Crystal record: Gd3Cu2Ga7 (R-3m)

The starting structure is that of Ca3Cu2Al7 (R-3m), with Ca replaced by Gd, and Al replaced by Ga.

Method
VASP relaxed the atoms and the lattice in PBE+U, with PBE PAW potentials (Cu, Ga_d, Gd), a 520 eV cutoff, Gaussian smearing of 0.1 eV, U = 6 eV on Gd f and 6×6×6 k-points along the computed cell's own vectors. The spins are collinear and spin–orbit coupling is left out, so no moment has an orbital part. An atom's moment is the part within a sphere round it, so the atoms' moments needn't add up to the cell's. In a test, a search of spin orders like the one below ended with antiparallel spins for three in four known antiferromagnets, and with parallel ones for seven in eight ferromagnets.

Computing times, on virtual CPUs of a shared server
Method | k-points | Work | Runs | Total CPU time
PBE+U (VASP) | 6×6×6 | 1 cell of 12 atoms, relaxed | 6 | 110 h
A total includes any relaxation, mostly from another method's geometry, and further runs for band edges, spin states, other properties or references, whose cells and meshes can differ.

The PBE+U formation energy is against the pure elements, each relaxed by the same method, and has no fitted corrections. In a test on known compounds, such values lay typically 0.05 eV per atom from measured enthalpies, and over 0.18 in one case of ten. It doesn't show whether the crystal is stable against other compounds.

Structure
The crystal is trigonal (R-3m). Its 12-atom cell in extended XYZ format, in Å:
12
Lattice="-2.7565 4.7744 0 2.7565 4.7744 0 -2.7565 -1.5915 -8.465" pbc="T T T"
Cu -2.756 1.591 -8.38
Cu 0 6.366 -0.085
Ga -2.756 1.591 -4.232
Ga -1.338 0.773 -6.453
Ga -2.756 3.229 -6.453
Ga -1.418 5.547 -6.453
Ga -1.338 2.41 -2.012
Ga -1.418 7.185 -2.012
Ga 0 4.728 -2.012
Gd 0 0 0
Gd 0 3.183 -4.872
Gd -2.756 4.774 -3.593

Spin moments in μB, in the same order of atoms:
PBE+U: −0.02 −0.02 −0.03 −0.03 −0.03 −0.03 −0.03 −0.03 −0.03 6.95 7.00 7.00

Results
Net spin moment of the 12-atom cell: PBE+U gives 21.87 μB
Formation energy: PBE+U gives −0.476 eV/atom
Volume: PBE+U gives 18.57 Å³ per atom

In PBE+U the state given has parallel spins, and no gap or one of under 0.1 eV. Its spins started with sizes of 7 μB on Gd. The crystal was first relaxed from a start with parallel spins, and two other patterns of signs were then tried at that geometry. The first state is the one given. The nearest other had antiparallel spins that cancel, and lay 2 meV per atom of Gd above it. So small a difference leaves the true order open. The relaxation kept the symmetry of the atoms and their starting spins. Any distortions of under 0.02 Å were then averaged out.